Computed properties of SrGa3Al (I4mm)

SrGa3Al was built from BaGa3Al (I4mm) by replacing Ba by Sr.

Structure relaxed by r2SCAN in our DFT code. Relaxed separately: PBEsol (our DFT code).

Computing times, on virtual CPUs of a shared AMD EPYC server
Method | k-points | One run
r2SCAN (our DFT code) | 8×8×8 | 65 s on 1 CPU
PBEsol (our DFT code) | 8×8×8 | 35 s on 1 CPU
r2SCAN+rVV10+SOC (our DFT code) | 8×8×8 | 83 s on 1 CPU
OFR2 (VASP) | 8×8×8 | not given
HSE06 (our DFT code) | 7×7×7 | 63 s on 4 CPUs
HISS (our DFT code) | 7×7×7 | 73 s on 4 CPUs
One run is the wall time to compute the 5-atom cell from scratch, at fixed geometry with those k-points, plus any analysis of its bands, orbitals and charges, which differs between methods.

The plasma energy is the unscreened one, from the bands' slopes on the Fermi surface, which was sampled on a fine grid of its own, and not on the k-mesh. It is not the plasmon's energy, which is shifted by transitions between bands. Among metals that have been measured, Drude fits to optical data mostly come within 10% of such values for simple and noble metals. They are up to about 40% lower for transition metals and their compounds, and lower still for strongly correlated ones. The mean over directions is a root mean square, and can be far from the value in any one direction: here the values in the basal plane and along c differ by a factor of up to 2.0. The resistivity is only the part that phonons cause in a perfect, ordered crystal, by the Boltzmann equation with harmonic phonons and no thermal expansion. In tests, half of 74 compounds measured 1.1 to 2 times r2SCAN's value, or 1.2 to 2.1 times PBEsol's, in part from their defects. A quarter measured more, carbides often several times as much, and a few about a third less than was computed. The mean over directions is the inverse of the mean conductivity, and is near a polycrystal's value.

Formation energy (eV/atom): r2SCAN gives −0.429, PBEsol gives −0.394
Volume per atom (Å³): r2SCAN gives 21.27, PBEsol gives 20.84
Resistivity from phonons at 300 K (mean over directions), in μΩ cm: PBEsol gives 19.1
Drude plasma energy (mean over directions), in eV: r2SCAN gives 4.69, PBEsol gives 4.65

It has no band gap in r2SCAN. It has none in HSE06 or HISS either.

At 0 K, r2SCAN finds an imaginary vibration in a supercell of 1080 atoms, which may only come from too few k-points, though PBEsol finds no imaginary vibration in a supercell of 135 atoms.

The crystal is tetragonal (I4mm). Its primitive cell in JSON:
{"lattice_angstrom": [[-4.4436, 0.0, 0.0], [0.0, 4.4436, 0.0], [2.2218, -2.2218, -5.3856]], "species": ["Al", "Ga", "Ga", "Ga", "Sr"], "fractional": [[0.3778, 0.3778, 0.7556], [0.6143, 0.6143, 0.2285], [0.7476, 0.2476, 0.4952], [0.2476, 0.7476, 0.4952], [0.0021, 0.0021, 0.0042]]}